Cubic Zn3IrSn8 from first principles

Zn3IrSn8 was derived from ZnSn2 (Fm-3m) by replacing 25% of the Zn by Cd in an ordered pattern, then replacing Cd by Ir.

How was it computed?
Structure relaxed by r2SCAN in our DFT code. Relaxed separately: PBEsol (our DFT code), the machine-learned potential MACE-MPA-0 and vdW-DF3-opt1 (Quantum ESPRESSO).

Computing times, on virtual CPUs of a shared AMD EPYC server
Method | k-points | One run
r2SCAN (our DFT code) | 5×5×5 | 25 s on 1 CPU
PBEsol (our DFT code) | 5×5×5 | 19 s on 1 CPU
vdW-DF3-opt1 (Quantum ESPRESSO) | 5×5×5 | not given
r2SCAN+SOC (our DFT code) | 5×5×5 | 38 s on 2 CPUs
HSE06 (our DFT code) | 5×5×5 | 28 s on 8 CPUs
MACE-MPA-0 | n/a | under 1 s on 1 CPU
One run is the wall time to compute the 12-atom cell from scratch, at fixed geometry with those k-points, plus any analysis of its bands, orbitals and charges, which differs between methods.

vdW-DF3-opt1 is a nonlocal van der Waals functional of the third generation, whose exchange and kernel were fitted together to molecular dimers. The density of states is a broadened average over interpolated bands, and can be 20% or more from the value at the Fermi level itself.

What does the calculation predict?
Property | r2SCAN | PBEsol | MACE-MPA-0 | vdW-DF3-opt1
Formation energy (eV/atom) | 0.064 | −0.018 | −0.020 | 0.013
Volume per atom (Å³) | 23.93 | 23.51 | 24.57 | 23.57
Bulk modulus (GPa) | n/a | n/a | 54 | n/a
Density of states within 0.4 eV of E_F (states/eV per atom) | 0.49 | 0.50 | n/a | 0.51
Highest phonon at Γ (cm⁻¹) | 152 | 156 | 129 | n/a

It has no band gap in r2SCAN, and the states at the Fermi level are mainly Sn p. It has none in HSE06 either.

What is known of its stability?
At 0 K, r2SCAN finds no imaginary vibration at the zone centre, though PBEsol finds almost no stiffness against one strain. In r2SCAN it is unstable against its elements.

Where are the atoms?
The crystal is cubic (Pm-3m). Its primitive cell in POSCAR format:
Zn3IrSn8
1.0
0 0 6.5976
6.5976 0 0
0 6.5976 0
Ir Zn Sn
1 3 8
Direct
0 0 0
0 0.5 0.5
0.5 0 0.5
0.5 0.5 0
0.2443 0.2443 0.2443
0.2443 0.7557 0.7557
0.7557 0.2443 0.7557
0.7557 0.7557 0.2443
0.7557 0.7557 0.7557
0.7557 0.2443 0.2443
0.2443 0.7557 0.2443
0.2443 0.2443 0.7557